Relaxed structures: Mn2AuS4

One point defect at a time was put into Mn2AuS4: Au-on-S antisite; Mn-on-Au antisite. The perfect cell has 28 atoms. Its lattice was held, and the atoms relaxed.

Mn2AuS4 (Fd-3m), spin-polarized, relaxed in r2SCAN (doubtful):
{"group": "Fd-3m", "origin": 2, "cell": {"a": 10.167}, "sites": [["Au", "8b", 0.125, 0.125, 0.625], ["Mn", "16c", 0, 0, 0], ["S", "32e", 0.0125, 0.0125, 0.2375]]}

A neutral Au-on-S antisite in Mn2AuS4 (Fd-3m), 28-atom cell, spin-polarized, relaxed in PBEsol:
28
Lattice="0 4.8964 -4.8964 0 4.8964 4.8964 9.7928 0 0" pbc="T T T"
S 3.536 3.509 -1.387
S 6.27 6.289 -1.349
Mn 1.233 3.653 -1.243
Mn 8.558 5.993 -1.195
S 8.715 3.755 -1.142
S 1.055 5.955 -1.085
Au 4.903 4.873 -0.024
Au 0.245 0.287 0.287
S 3.816 1.052 1.052
Mn 8.558 3.702 1.097
S 1.055 3.811 1.058
S 8.715 5.973 1.077
S 5.97 8.724 1.063
Mn 6.101 1.24 1.24
Mn 1.226 6.094 1.197
Mn 3.678 8.537 1.206
S 3.53 6.242 1.345
S 8.387 1.432 1.432
S 6.27 3.547 1.392
S 1.391 8.376 1.364
Au 2.417 2.395 2.395
Au 7.292 7.324 2.427
S 1.391 6.261 3.48
Au 8.529 3.648 3.648
Mn 3.678 6.103 3.64
Mn 5.978 3.676 3.676
S 3.737 3.794 3.794
S 5.97 5.959 3.827

A neutral Au-on-S antisite in Mn2AuS4 (Fd-3m), 28-atom cell, spin-polarized, relaxed in r2SCAN (doubtful):
28
Lattice="0 5.0836 -5.0836 0 5.0836 5.0836 10.1672 0 0" pbc="T T T"
S 3.69 3.68 -1.404
S 6.493 6.497 -1.385
Mn 1.267 3.81 -1.273
S 9.048 3.833 -1.25
Mn 8.867 6.261 -1.269
S 1.105 6.219 -1.164
Au 5.081 5.075 -0.009
Au 0.321 0.324 0.324
S 3.93 1.123 1.123
S 1.105 3.919 1.135
S 9.007 6.203 1.119
S 6.224 9.02 1.11
Mn 8.867 3.814 1.177
Mn 1.258 6.314 1.23
Mn 6.333 1.279 1.279
Mn 3.819 8.873 1.259
S 6.493 3.698 1.413
S 3.679 6.463 1.38
S 1.417 8.736 1.416
S 8.753 1.451 1.451
Au 2.518 2.481 2.481
Au 7.538 7.572 2.489
S 1.417 6.5 3.652
Mn 6.253 3.794 3.794
Au 8.914 3.846 3.846
Mn 3.819 6.342 3.789
S 3.816 3.938 3.938
S 6.224 6.193 3.936

A neutral Mn-on-Au antisite in Mn2AuS4 (Fd-3m), 28-atom cell, spin-polarized, relaxed in PBEsol:
{"group": "P-4m2", "cell": {"a": 6.925, "c": 9.793}, "sites": [["Au", "1c", 0.5, 0.5, 0.5], ["Au", "2g", 0, 0.5, 0.2503], ["Mn", "1a", 0, 0, 0], ["Mn", "4j", 0, 0.2497, 0.6259], ["Mn", "4k", 0.2508, 0.5, 0.8765], ["S", "4j", 0, 0.2212, 0.3914], ["S", "4j", 0, 0.271, 0.8665], ["S", "4k", 0.22, 0.5, 0.6421], ["S", "4k", 0.2811, 0.5, 0.1112]]}

A neutral Mn-on-Au antisite in Mn2AuS4 (Fd-3m), 28-atom cell, spin-polarized, relaxed in r2SCAN (doubtful):
{"group": "P-4m2", "cell": {"a": 7.189, "c": 10.167}, "sites": [["Au", "1c", 0.5, 0.5, 0.5], ["Au", "2g", 0, 0.5, 0.2507], ["Mn", "1a", 0, 0, 0], ["Mn", "4j", 0, 0.2495, 0.6252], ["Mn", "4k", 0.2522, 0.5, 0.8762], ["S", "4j", 0, 0.2255, 0.3877], ["S", "4j", 0, 0.2684, 0.8668], ["S", "4k", 0.225, 0.5, 0.6384], ["S", "4k", 0.2738, 0.5, 0.1133]]}
